Computed properties of Cd4SiGe3P4As4 (P1)

This crystal was derived from CdSiPAs (Cc) by replacing 75% of the Si by Ge in an ordered pattern.

How was it computed?
VASP relaxed the cell in HSE06, with PBE PAW potentials (Si, P, Ge_d, As, Cd), a 500 eV cutoff, Gaussian smearing of 0.02 eV, 25% exact exchange screened at 0.2 1/Å, and energies, forces and stresses corrected to twice the k-points along each axis by r2SCAN's change. A copy was also relaxed with r2SCAN (VASP).

Computing times, on virtual CPUs of a shared Intel Xeon server
Method | k-points | One run
HSE06 (VASP) | 3×3×2 | 15 min on 16 CPUs
r2SCAN (VASP) | 4×4×3 | 3.8 min on 8 CPUs
LAK (VASP) | 4×4×3 | 5.8 min on 6 CPUs
PBE0 (VASP) | 2×2×2 | 3.6 min on 16 CPUs
One run is the wall time to compute the 16-atom cell from scratch, at fixed geometry with those k-points, plus any analysis of its bands, orbitals and charges, which differs between methods. Semilocal runs correct the energies, forces and stresses of HSE06 (VASP) for a coarse k-mesh, and a single run's time leaves them out.

The formation energy's elemental references include orthorhombic P. The HSE06 k-mesh is coarse, which can put its gap about 0.05 eV off.

Where are the atoms?
The crystal is triclinic (P1). Its primitive cell in POSCAR format:
Cd4SiGe3P4As4
1.0
-0.076 -4.1433 -5.4833
-0.0765 4.1393 -5.4803
8.2833 -0.0005 -0.0083
Ge Si P As Cd
3 1 4 4 4
Direct
0.8691 0.6308 0.2653
0.3711 0.1291 0.7608
0.3795 0.6198 0.0134
0.8809 0.1198 0.5138
0.9795 0.7775 0.4928
0.48 0.2671 0.9925
0.5167 0.7326 0.243
0.0163 0.2273 0.7363
0.4876 0.763 0.7747
0.9827 0.2622 0.2809
0.0133 0.735 0.0247
0.5242 0.2351 0.5249
0.3663 0.6334 0.501
0.8674 0.1338 0.0007
0.3816 0.1191 0.2528
0.8849 0.6154 0.7488

What does the calculation predict?
Method | Band gap (eV) | Formation energy (eV/atom) | Volume per atom (Å³)
HSE06 | 1.30 | −0.171 | 23.51
r2SCAN | 0.86 | −0.174 | 23.50

In HSE06 the gap is direct in this ordered cell; the valence edge is mainly As p and P p; the conduction edge is mainly Ge s, As s and P s. PBE0 typically makes a semiconductor's gap 0.5 eV too wide. The hybrid PBE0 in the program VASP disagrees on the band gap, giving 1.97 eV. Local-orbital LDA in the program PySCF disagrees on the band gap, giving 0.32 eV.

What is known of its stability?
At 0 K, the machine-learned potential SevenNet-l3i5 finds no imaginary vibration in a supercell of 64 atoms.